Crystal record: KCaSb (P63/mmc)

This crystal was built from KSrSb (P63/mmc) by replacing Sr by Ca.

How was it computed?
The geometry is from r2SCAN (VASP, 520 eV cutoff) under symmetry constraints. Single-point runs followed with the hybrid HSE06 (VASP).

Computing times, on virtual CPUs of a shared AMD EPYC server
Method | k-points | One run
r2SCAN (VASP) | 5×5×4 | not given
SCAN (GPAW) | 5×5×4 | 9.2 min on 2 CPUs
mBEEF (VASP) | 5×5×4 | not given
PBE0-1/3 (VASP) | 3×3×2 | not given
HSE06 (VASP) | 3×3×2 | not given
One run is the wall time to compute the 6-atom cell from scratch, at fixed geometry with those k-points, plus any analysis of its bands, orbitals and charges, which differs between methods.

Spin-orbit coupling is left out of the properties listed below, though the crystal holds Sb. For the thermal conductivity, force constants were fitted to randomly displaced supercells, with k-meshes of their own, for the phonons' Boltzmann equation with three-phonon, four-phonon and isotope scattering. The crystal is perfect, ordered and at its 0 K volume, and conduction and scattering by electrons are left out. With r2SCAN or PBEsol, half of about 90 measured crystals came within a fifth and nine in ten within a factor of 2, not counting the softest and most anharmonic, for which no value is given. Heat that tunnels between modes is added, by Wigner's formula. Where no program gave Born charges under r2SCAN, PBEsol's were used, which in eleven tests changed a value by up to 4%. Where vibrations are sensitive to thermal motion, as here, PBEsol has typically come out a sixth too low. A learned potential lacks long-range dipole forces, and is typically 10 to 25% from DFT.

What does the calculation predict?
Band gap (eV): r2SCAN gives 0.80, HSE06 gives 0.96
Formation energy (eV/atom): r2SCAN gives −0.919
Volume per atom (Å³): r2SCAN gives 32.13
Mean lattice thermal conductivity at 300 K (W/(m K)): r2SCAN gives 1.67

In r2SCAN the gap is indirect; the valence edge is mainly Sb p; the conduction edge is mainly Ca d and K d. PBE0-1/3 typically makes a semiconductor's gap 1.1 eV too wide. The hybrid PBE0-1/3 in the program VASP disagrees on the band gap, giving 1.98 eV. Local-orbital LDA in the program SIESTA disagrees on the band gap, giving 0.20 eV.

What is known of its stability?
At 0 K, r2SCAN finds no imaginary vibration at the zone centre.

Where are the atoms?
data_KCaSb
_symmetry_space_group_name_H-M 'P63/mmc'
_symmetry_Int_Tables_number 194
_cell_length_a 5.629
_cell_length_b 5.629
_cell_length_c 7.026
_cell_angle_alpha 90
_cell_angle_beta 90
_cell_angle_gamma 120
loop_
_atom_site_label
_atom_site_fract_x
_atom_site_fract_y
_atom_site_fract_z
K1 0 0 0
Ca1 0.3333 0.6667 0.25
Sb1 0.6667 0.3333 0.25